Relaxed structures: Cu2CdSiS4

In Cu2CdSiS4, one Cd atom in 4 was replaced by Zn, Ga or Ag. All runs used one cell of 32 atoms, in which the atoms and the lattice relaxed.

Cu2CdSiS4 (Pmn21), relaxed in SG4 (VASP):
{"group": "Pmn2_1", "cell": {"a": 7.544, "b": 6.381, "c": 6.193}, "sites": [["Cd", "2a", 0, 0.6502, 0.5029], ["Cu", "4b", 0.248, 0.8242, 0.9994], ["S", "2a", 0, 0.2879, 0.6625], ["S", "2a", 0, 0.6439, 0.0958], ["S", "4b", 0.2255, 0.1575, 0.1356], ["Si", "2a", 0, 0.3191, 0.0073]]}

Zn substituting for Cd in Cu2CdSiS4 (Pmn21), 1 in 4, relaxed in r2SCAN (our DFT code):
32
Lattice="0 -6.4312 -6.203 0 6.4416 -6.2137 7.5328 0.0052 -6.2084" pbc="T T T"
Cu 5.652 1.141 -15.515
S 5.41 -0.991 -14.655
Cu 1.854 -1.121 -12.47
Cu 5.705 -1.133 -12.391
Cd 3.763 2.251 -12.41
S 5.835 -5.423 -11.576
S 1.698 1.014 -11.581
S 5.852 1.042 -11.601
S 3.759 -1.857 -11.414
Cd 0 -2.172 -9.258
Si 3.797 -2.058 -9.284
Cu 1.881 1.135 -9.307
Cu 5.676 1.096 -9.312
Si 3.736 4.379 -9.289
S 3.746 -4.127 -8.729
S 3.787 2.309 -8.735
S 5.581 -1.093 -8.542
S 1.951 5.343 -8.547
S 2.123 -0.996 -8.447
S 0 2.025 -8.345
Cu 5.678 -1.126 -6.262
Cu 1.828 -1.139 -6.183
Si 0 2.096 -6.183
Cd 3.77 2.246 -6.201
Si 0 -4.372 -6.119
S 0 4.145 -5.583
S 0 -2.323 -5.443
S 1.681 1.037 -5.393
S 3.774 -1.862 -5.205
Zn 0 -2.27 -3.071
Cu 1.857 1.091 -3.104
S 0 1.939 -2.055

Zn substituting for Cd in Cu2CdSiS4 (Pmn21), 1 in 4, relaxed in PBEsol (our DFT code):
32
Lattice="0 -6.3783 -6.1571 0 6.3884 -6.1676 7.4738 0.0051 -6.1623" pbc="T T T"
Cu 5.609 1.13 -15.4
S 5.389 -0.972 -14.539
Cu 1.841 -1.111 -12.377
Cu 5.659 -1.123 -12.299
Cd 3.734 2.239 -12.318
S 5.774 -5.39 -11.483
S 1.699 0.994 -11.488
S 5.791 1.02 -11.505
S 3.729 -1.834 -11.348
Cd 0 -2.169 -9.194
Si 3.762 -2.045 -9.212
Cu 1.865 1.125 -9.238
Cu 5.626 1.088 -9.243
Si 3.712 4.339 -9.217
S 3.718 -4.121 -8.66
S 3.756 2.262 -8.665
S 5.545 -1.069 -8.469
S 1.929 5.314 -8.474
S 2.084 -0.977 -8.376
S 0 2.003 -8.304
Cu 5.633 -1.116 -6.214
Cd 3.74 2.234 -6.156
Si 0 -4.331 -6.073
Cu 1.815 -1.128 -6.137
Si 0 2.081 -6.137
S 0 4.136 -5.541
S 0 -2.277 -5.403
S 1.683 1.015 -5.343
S 3.745 -1.839 -5.185
Cu 1.848 1.083 -3.081
Zn 0 -2.245 -3.049
S 0 1.908 -2.061

Zn substituting for Cd in Cu2CdSiS4 (Pmn21), 1 in 4, relaxed in r2SCAN+D3(BJ) (our DFT code):
32
Lattice="0 -6.3872 -6.1713 0 6.3996 -6.184 7.4901 0.0062 -6.1777" pbc="T T T"
Cu 5.621 1.136 -15.44
S 5.381 -0.978 -14.578
Cu 1.844 -1.113 -12.412
Cd 3.742 2.238 -12.352
Cu 5.675 -1.126 -12.33
S 5.798 -5.388 -11.515
S 1.692 1.005 -11.522
S 5.815 1.034 -11.541
S 3.737 -1.839 -11.359
Cu 1.87 1.13 -9.262
Cu 5.644 1.091 -9.267
Cd 0 -2.151 -9.212
Si 3.775 -2.042 -9.238
Si 3.715 4.351 -9.244
S 3.724 -4.105 -8.687
S 3.766 2.289 -8.693
S 5.554 -1.082 -8.498
S 1.936 5.311 -8.504
S 2.109 -0.984 -8.4
S 0 2.011 -8.306
Cu 1.815 -1.133 -6.153
Cu 5.646 -1.119 -6.234
Si 0 2.082 -6.152
Cd 3.748 2.232 -6.174
Si 0 -4.342 -6.087
S 0 4.124 -5.554
S 0 -2.302 -5.412
S 1.675 1.028 -5.363
S 3.753 -1.845 -5.182
Zn 0 -2.253 -3.056
Cu 1.846 1.085 -3.089
S 0 1.927 -2.047

Zn substituting for Cd in Cu2CdSiS4 (Pmn21), 1 in 4, relaxed in HSE06 (our DFT code):
32
Lattice="0 -6.5 -6.2364 0 6.5087 -6.2453 7.5675 0.0043 -6.2409" pbc="T T T"
Cu 5.672 1.153 -15.594
S 5.433 -1.022 -14.755
Cu 1.859 -1.133 -12.531
Cu 5.73 -1.147 -12.455
Cd 3.78 2.282 -12.465
S 5.865 -5.463 -11.656
S 1.703 1.041 -11.66
S 5.881 1.068 -11.684
S 3.776 -1.901 -11.458
Cu 1.896 1.149 -9.353
Cu 5.7 1.11 -9.361
Cd 0 -2.211 -9.304
Si 3.814 -2.083 -9.331
Si 3.754 4.421 -9.336
S 3.764 -4.14 -8.758
S 3.803 2.364 -8.763
S 5.596 -1.119 -8.603
S 1.972 5.386 -8.607
S 2.134 -1.027 -8.515
S 0 2.055 -8.369
Cu 5.708 -1.137 -6.29
Si 0 -4.417 -6.151
Cu 1.837 -1.151 -6.214
Si 0 2.119 -6.215
Cd 3.787 2.278 -6.224
S 0 4.158 -5.599
S 0 -2.38 -5.468
S 1.686 1.064 -5.443
S 3.792 -1.906 -5.218
Zn 0 -2.305 -3.082
Cu 1.868 1.106 -3.12
S 0 1.979 -2.05

Ga substituting for Cd in Cu2CdSiS4 (Pmn21), 1 in 4, spin-polarized, relaxed in r2SCAN (our DFT code):
32
Lattice="0 -6.4209 -6.2334 0 6.372 -6.1828 7.6777 -0.0245 -6.2081" pbc="T T T"
Cu 5.769 1.085 -15.502
S 5.594 -1.085 -14.68
Cu 1.918 -1.18 -12.431
Cu 5.805 -1.202 -12.396
Cd 3.833 2.16 -12.381
S 5.963 -5.432 -11.6
S 1.715 0.965 -11.575
S 5.975 0.98 -11.605
S 3.838 -1.9 -11.411
Cd 0 -2.268 -9.309
Si 3.798 -2.079 -9.274
Cu 1.909 1.109 -9.294
Cu 5.75 1.067 -9.319
Si 3.88 4.317 -9.248
S 3.823 -4.158 -8.74
S 3.855 2.238 -8.714
S 2.084 -1.06 -8.472
S 5.501 -1.073 -8.48
S 2.177 5.324 -8.455
S 0 1.951 -8.347
Si 0 -4.399 -6.184
Cu 1.872 -1.178 -6.188
Cu 5.759 -1.156 -6.223
Si 0 2.043 -6.184
Cd 3.845 2.185 -6.173
S 0 4.105 -5.614
S 0 -2.346 -5.547
S 1.703 1.005 -5.397
S 3.839 -1.875 -5.203
Cu 1.928 1.092 -3.111
Ga 0 -2.125 -3.049
S 0 1.819 -2.089

Ga substituting for Cd in Cu2CdSiS4 (Pmn21), 1 in 4, spin-polarized, relaxed in PBEsol (our DFT code):
32
Lattice="0 -6.3666 -6.1799 0 6.3334 -6.1455 7.6096 -0.0166 -6.1627" pbc="T T T"
Cu 5.711 1.095 -15.395
S 5.553 -1.04 -14.562
Cu 1.895 -1.155 -12.341
Cu 5.752 -1.176 -12.304
Cd 3.8 2.167 -12.298
S 5.894 -5.387 -11.505
S 1.715 0.963 -11.488
S 5.902 0.972 -11.507
S 3.803 -1.864 -11.348
Cd 0 -2.236 -9.235
Si 3.767 -2.054 -9.204
Cu 1.898 1.112 -9.233
Cu 5.699 1.075 -9.249
Si 3.843 4.296 -9.187
S 3.792 -4.139 -8.67
S 3.817 2.211 -8.653
S 2.057 -1.023 -8.399
S 5.481 -1.04 -8.415
S 2.128 5.31 -8.398
S 0 1.905 -8.296
Cu 5.715 -1.138 -6.178
Si 0 -4.349 -6.134
Cu 1.858 -1.159 -6.141
Si 0 2.026 -6.134
Cd 3.809 2.183 -6.136
S 0 4.099 -5.575
S 0 -2.29 -5.498
S 1.708 0.989 -5.344
S 3.807 -1.847 -5.185
Cu 1.911 1.092 -3.086
Ga 0 -2.131 -3.009
S 0 1.808 -2.098

Ga substituting for Cd in Cu2CdSiS4 (Pmn21), 1 in 4, spin-polarized, relaxed in r2SCAN+D3(BJ) (our DFT code):
32
Lattice="0 -6.376 -6.2016 0 6.3252 -6.1488 7.6406 -0.0254 -6.1752" pbc="T T T"
Cu 5.74 1.078 -15.418
S 5.57 -1.078 -14.599
Cu 1.909 -1.176 -12.367
Cu 5.778 -1.2 -12.33
Cd 3.814 2.139 -12.316
S 5.931 -5.397 -11.536
S 1.71 0.953 -11.51
S 5.945 0.969 -11.543
S 3.82 -1.885 -11.354
Cd 0 -2.252 -9.261
Cu 5.725 1.059 -9.273
Si 3.777 -2.067 -9.226
Cu 1.901 1.104 -9.243
Si 3.864 4.283 -9.199
S 3.802 -4.138 -8.695
S 3.838 2.212 -8.669
S 2.07 -1.052 -8.424
S 5.479 -1.067 -8.435
S 2.162 5.283 -8.409
S 0 1.941 -8.308
Si 0 -4.369 -6.15
Cu 1.862 -1.175 -6.155
Cu 5.732 -1.151 -6.191
Si 0 2.029 -6.153
Cd 3.827 2.164 -6.141
S 0 4.083 -5.584
S 0 -2.324 -5.507
S 1.696 0.994 -5.368
S 3.821 -1.859 -5.179
Cu 1.916 1.085 -3.098
Ga 0 -2.101 -3.031
S 0 1.801 -2.079

Ga substituting for Cd in Cu2CdSiS4 (Pmn21), 1 in 4, spin-polarized, relaxed in HSE06 (our DFT code):
32
Lattice="0 -6.4883 -6.2598 0 6.443 -6.2132 7.713 -0.0226 -6.2365" pbc="T T T"
Cu 5.787 1.104 -15.574
S 5.615 -1.109 -14.769
Cu 1.921 -1.192 -12.487
Cu 5.833 -1.211 -12.449
Cd 3.85 2.197 -12.431
S 5.993 -5.471 -11.674
S 1.72 0.995 -11.65
S 6.006 1.013 -11.681
S 3.853 -1.94 -11.451
Cu 5.778 1.084 -9.36
Cd 0 -2.294 -9.34
Si 3.813 -2.103 -9.317
Cu 1.926 1.126 -9.338
Si 3.9 4.363 -9.294
S 3.837 -4.169 -8.762
S 3.876 2.297 -8.738
S 2.098 -1.086 -8.533
S 5.522 -1.098 -8.542
S 2.191 5.367 -8.519
S 0 1.989 -8.368
Cu 5.792 -1.169 -6.251
Si 0 -4.441 -6.207
Cu 1.88 -1.189 -6.212
Si 0 2.07 -6.211
Cd 3.863 2.22 -6.194
S 0 -2.4 -5.552
S 0 4.121 -5.624
S 1.707 1.036 -5.444
S 3.86 -1.917 -5.214
Cu 1.935 1.107 -3.124
Ga 0 -2.162 -3.047
S 0 1.869 -2.083

Ag substituting for Cd in Cu2CdSiS4 (Pmn21), 1 in 4, relaxed in r2SCAN (our DFT code):
32
Lattice="0 -6.426 -6.2395 0 6.4314 -6.2451 7.5924 0.0027 -6.2423" pbc="T T T"
Cu 5.697 1.157 -15.59
S 5.502 -1.01 -14.769
Cu 1.885 -1.126 -12.491
Cu 5.71 -1.132 -12.484
Cd 3.795 2.23 -12.47
S 5.897 -5.395 -11.639
S 1.695 1.033 -11.642
S 5.889 1.027 -11.637
S 3.796 -1.866 -11.46
Cd 0 -2.236 -9.334
Si 3.818 -2.024 -9.31
Cu 5.674 1.098 -9.349
Cu 1.895 1.154 -9.348
Si 3.775 4.404 -9.312
S 3.79 -4.113 -8.767
S 3.802 2.315 -8.769
S 2.091 -1.013 -8.527
S 5.513 -1.036 -8.518
S 2.079 5.393 -8.521
S 0 1.898 -8.337
Si 0 -4.349 -6.205
Cu 1.883 -1.135 -6.241
Cu 5.708 -1.129 -6.249
Si 0 2.043 -6.223
Cd 3.798 2.227 -6.228
S 0 -2.297 -5.659
S 0 4.119 -5.633
S 1.704 1.024 -5.395
S 3.797 -1.869 -5.217
Ag 0 -2.223 -3.156
Cu 1.919 1.095 -3.107
S 0 1.855 -2.108

Ag substituting for Cd in Cu2CdSiS4 (Pmn21), 1 in 4, relaxed in PBEsol (our DFT code):
32
Lattice="0 -6.3737 -6.1898 0 6.3803 -6.1967 7.5158 0.0033 -6.1933" pbc="T T T"
Cu 5.639 1.139 -15.47
S 5.457 -0.987 -14.642
Cu 1.866 -1.109 -12.395
Cu 5.654 -1.115 -12.389
Cd 3.756 2.218 -12.376
S 5.822 -5.365 -11.537
S 1.694 1.012 -11.54
S 5.815 1.007 -11.537
S 3.758 -1.844 -11.392
Cd 0 -2.218 -9.264
Cu 1.877 1.136 -9.276
Cu 5.619 1.087 -9.276
Si 3.784 -2.014 -9.237
Si 3.732 4.363 -9.241
S 3.753 -4.108 -8.694
S 3.763 2.269 -8.698
S 2.025 5.354 -8.452
S 2.059 -0.991 -8.449
S 5.491 -1.023 -8.449
S 0 1.894 -8.3
Cu 1.862 -1.119 -6.195
Cu 5.65 -1.112 -6.202
Si 0 2.034 -6.175
Cd 3.76 2.215 -6.182
Si 0 -4.304 -6.149
S 0 -2.25 -5.585
S 0 4.115 -5.586
S 1.701 1.004 -5.344
S 3.758 -1.848 -5.199
Ag 0 -2.22 -3.126
Cu 1.897 1.083 -3.082
S 0 1.843 -2.108

Ag substituting for Cd in Cu2CdSiS4 (Pmn21), 1 in 4, relaxed in SG4 (VASP):
32
Lattice="0 -6.3619 -6.19 0 6.3687 -6.197 7.5148 0.0034 -6.1935" pbc="T T T"
Cu 5.636 1.149 -15.475
S 5.451 -0.983 -14.645
Cu 1.862 -1.116 -12.4
Cu 5.655 -1.12 -12.393
Cd 3.756 2.225 -12.376
S 5.825 -5.355 -11.54
S 1.69 1.01 -11.544
S 5.818 1.007 -11.539
S 3.757 -1.826 -11.381
Cd 0 -2.221 -9.259
Cu 1.879 1.145 -9.282
Cu 5.617 1.088 -9.277
Si 3.784 -2.006 -9.236
Si 3.731 4.36 -9.239
S 3.75 -4.092 -8.699
S 3.765 2.273 -8.703
S 2.064 -0.986 -8.451
S 5.492 -1.027 -8.453
S 2.023 5.338 -8.456
S 0 1.879 -8.287
Cu 1.859 -1.123 -6.2
Cu 5.652 -1.119 -6.207
Si 0 2.027 -6.17
Cd 3.759 2.222 -6.183
Si 0 -4.3 -6.146
S 0 -2.252 -5.586
S 0 4.1 -5.586
S 1.697 1.003 -5.345
S 3.758 -1.829 -5.188
Ag 0 -2.234 -3.128
Cu 1.898 1.084 -3.084
S 0 1.827 -2.096

Ag substituting for Cd in Cu2CdSiS4 (Pmn21), 1 in 4, relaxed in r2SCAN+D3(BJ) (our DFT code):
32
Lattice="0 -6.3803 -6.209 0 6.3854 -6.2144 7.5505 0.0026 -6.2117" pbc="T T T"
Cu 5.665 1.15 -15.517
S 5.472 -1 -14.694
Cu 1.874 -1.12 -12.43
Cu 5.677 -1.125 -12.426
Cd 3.774 2.211 -12.412
S 5.862 -5.36 -11.578
S 1.689 1.023 -11.581
S 5.854 1.017 -11.577
S 3.775 -1.85 -11.406
Cd 0 -2.217 -9.288
Si 3.798 -2.011 -9.264
Cu 1.885 1.147 -9.305
Cu 5.644 1.092 -9.305
Si 3.753 4.372 -9.267
S 3.769 -4.092 -8.724
S 3.782 2.291 -8.727
S 2.078 -1.002 -8.482
S 5.489 -1.029 -8.473
S 2.062 5.354 -8.476
S 0 1.885 -8.299
Si 0 -4.317 -6.173
Cu 1.874 -1.127 -6.214
Cu 5.677 -1.123 -6.219
Si 0 2.029 -6.192
Cd 3.776 2.208 -6.2
S 0 -2.273 -5.628
S 0 4.097 -5.603
S 1.696 1.015 -5.365
S 3.776 -1.853 -5.194
Ag 0 -2.207 -3.143
Cu 1.907 1.089 -3.093
S 0 1.84 -2.099

Ag substituting for Cd in Cu2CdSiS4 (Pmn21), 1 in 4, relaxed in HSE06 (our DFT code):
32
Lattice="0 -6.4892 -6.2808 0 6.4881 -6.2797 7.6171 -0.0006 -6.2802" pbc="T T T"
Cu 5.715 1.168 -15.685
S 5.521 -1.043 -14.882
Cu 1.89 -1.151 -12.572
Cu 5.731 -1.155 -12.561
Cd 3.808 2.253 -12.535
S 5.92 -5.436 -11.734
S 5.911 1.045 -11.725
S 1.697 1.052 -11.733
S 3.808 -1.912 -11.512
Cd 0 -2.272 -9.389
Si 3.826 -2.05 -9.366
Cu 5.686 1.108 -9.404
Cu 1.902 1.169 -9.405
Si 3.791 4.439 -9.366
S 3.804 -4.127 -8.801
S 3.813 2.361 -8.801
S 5.518 -1.059 -8.587
S 2.096 -1.043 -8.602
S 2.099 5.43 -8.587
S 0 1.925 -8.366
Cu 1.886 -1.155 -6.281
Cu 5.727 -1.15 -6.292
Si 0 2.059 -6.258
Cd 3.809 2.253 -6.255
Si 0 -4.393 -6.249
S 0 -2.349 -5.685
S 0 4.126 -5.65
S 1.706 1.046 -5.445
S 3.809 -1.911 -5.231
Ag 0 -2.254 -3.169
Cu 1.931 1.109 -3.124
S 0 1.892 -2.106
